Relaxed structures: La6Sn2NO

In La6Sn2NO, one O atom in 4 was replaced by C or F. All runs used one cell of 40 atoms, in which the atoms and the lattice relaxed.

C substituting for O in La6Sn2NO (Fm-3m), 1 in 4, relaxed in r2SCAN:
{"group": "Pm-3m", "cell": {"a": 10.208}, "sites": [["C", "1a", 0, 0, 0], ["La", "6e", 0, 0, 0.2502], ["La", "6f", 0.2518, 0.5, 0.5], ["La", "12h", 0, 0.2475, 0.5], ["N", "1b", 0.5, 0.5, 0.5], ["N", "3d", 0, 0, 0.5], ["O", "3c", 0, 0.5, 0.5], ["Sn", "8g", 0.251, 0.251, 0.251]]}

C substituting for O in La6Sn2NO (Fm-3m), 1 in 4, relaxed in PBEsol:
{"group": "Pm-3m", "cell": {"a": 10.067}, "sites": [["C", "1a", 0, 0, 0], ["La", "6e", 0, 0, 0.2506], ["La", "6f", 0.2514, 0.5, 0.5], ["La", "12h", 0, 0.2479, 0.5], ["N", "1b", 0.5, 0.5, 0.5], ["N", "3d", 0, 0, 0.5], ["O", "3c", 0, 0.5, 0.5], ["Sn", "8g", 0.2508, 0.2508, 0.2508]]}

C substituting for O in La6Sn2NO (Fm-3m), 1 in 4, relaxed in HSE06:
{"group": "Pm-3m", "cell": {"a": 10.184}, "sites": [["C", "1a", 0, 0, 0], ["La", "6e", 0, 0, 0.25], ["La", "6f", 0.252, 0.5, 0.5], ["La", "12h", 0, 0.2471, 0.5], ["N", "1b", 0.5, 0.5, 0.5], ["N", "3d", 0, 0, 0.5], ["O", "3c", 0, 0.5, 0.5], ["Sn", "8g", 0.251, 0.251, 0.251]]}

F substituting for O in La6Sn2NO (Fm-3m), 1 in 4, relaxed in r2SCAN:
{"group": "Pm-3m", "cell": {"a": 10.177}, "sites": [["F", "1a", 0, 0, 0], ["La", "6e", 0, 0, 0.2596], ["La", "6f", 0.2523, 0.5, 0.5], ["La", "12h", 0, 0.2498, 0.5], ["N", "1b", 0.5, 0.5, 0.5], ["N", "3d", 0, 0, 0.5], ["O", "3c", 0, 0.5, 0.5], ["Sn", "8g", 0.2495, 0.2495, 0.2495]]}

F substituting for O in La6Sn2NO (Fm-3m), 1 in 4, relaxed in PBEsol:
{"group": "Pm-3m", "cell": {"a": 10.037}, "sites": [["F", "1a", 0, 0, 0], ["La", "6e", 0, 0, 0.2589], ["La", "6f", 0.252, 0.5, 0.5], ["La", "12h", 0, 0.25, 0.5], ["N", "1b", 0.5, 0.5, 0.5], ["N", "3d", 0, 0, 0.5], ["O", "3c", 0, 0.5, 0.5], ["Sn", "8g", 0.2496, 0.2496, 0.2496]]}

F substituting for O in La6Sn2NO (Fm-3m), 1 in 4, relaxed in HSE06:
{"group": "Pm-3m", "cell": {"a": 10.156}, "sites": [["F", "1a", 0, 0, 0], ["La", "6e", 0, 0, 0.261], ["La", "6f", 0.2527, 0.5, 0.5], ["La", "12h", 0, 0.25, 0.5], ["N", "1b", 0.5, 0.5, 0.5], ["N", "3d", 0, 0, 0.5], ["O", "3c", 0, 0.5, 0.5], ["Sn", "8g", 0.2494, 0.2494, 0.2494]]}
